Relaxed structures: RuNiGeSi

Biaxial strain was applied to RuNiGeSi in the (001) plane. Positive strain is tensile. Indices refer to the conventional cell of the ordered crystal (Pm). The atoms and the rest of the lattice relaxed, so that the only stress is the imposed one.

RuNiGeSi (Pm), -1% biaxial strain in the (001) plane, relaxed in PBE:
{"group": "Pm", "cell": {"a": 5.62, "b": 3.078, "c": 6.25, "beta": 90.2}, "sites": [["Ge", "1a", 0.1915, 0, 0.4272], ["Ge", "1b", 0.8116, 0.5, 0.5549], ["Ni", "1b", 0.5032, 0.5, 0.2926], ["Ni", "1b", 0.991, 0.5, 0.1896], ["Ru", "1a", 0.0059, 0, 0.82], ["Ru", "1a", 0.5022, 0, 0.7023], ["Si", "1a", 0.6837, 0, 0.0652], ["Si", "1b", 0.3109, 0.5, 0.9481]]}

RuNiGeSi (Pm), -2% biaxial strain in the (001) plane, relaxed in PBE:
{"group": "Pm", "cell": {"a": 5.564, "b": 3.047, "c": 6.309, "beta": 90.3}, "sites": [["Ge", "1a", 0.1917, 0, 0.4289], ["Ge", "1b", 0.8117, 0.5, 0.5536], ["Ni", "1b", 0.5032, 0.5, 0.2914], ["Ni", "1b", 0.9919, 0.5, 0.1901], ["Ru", "1a", 0.0049, 0, 0.8198], ["Ru", "1a", 0.5017, 0, 0.7033], ["Si", "1a", 0.6838, 0, 0.0639], ["Si", "1b", 0.3111, 0.5, 0.9491]]}

RuNiGeSi (Pm), -3% biaxial strain in the (001) plane, relaxed in PBE:
{"group": "Pm", "cell": {"a": 5.507, "b": 3.016, "c": 6.373, "beta": 90.4}, "sites": [["Ge", "1a", 0.1922, 0, 0.4305], ["Ge", "1b", 0.8116, 0.5, 0.5521], ["Ni", "1b", 0.5034, 0.5, 0.2899], ["Ni", "1b", 0.9929, 0.5, 0.1906], ["Ru", "1a", 0.0038, 0, 0.8192], ["Ru", "1a", 0.5009, 0, 0.7046], ["Si", "1a", 0.6841, 0, 0.0627], ["Si", "1b", 0.3112, 0.5, 0.9503]]}

RuNiGeSi (Pm), -3% biaxial strain in the (001) plane, other dimensions held, relaxed in PBE:
{"group": "Pm", "cell": {"a": 5.507, "b": 3.016, "c": 6.196, "beta": 90.11}, "sites": [["Ge", "1a", 0.1905, 0, 0.4272], ["Ge", "1b", 0.8138, 0.5, 0.5518], ["Ni", "1b", 0.5016, 0.5, 0.2944], ["Ni", "1b", 0.9896, 0.5, 0.1889], ["Ru", "1a", 0.0063, 0, 0.8197], ["Ru", "1a", 0.5029, 0, 0.7016], ["Si", "1a", 0.6824, 0, 0.0653], ["Si", "1b", 0.3129, 0.5, 0.9511]]}
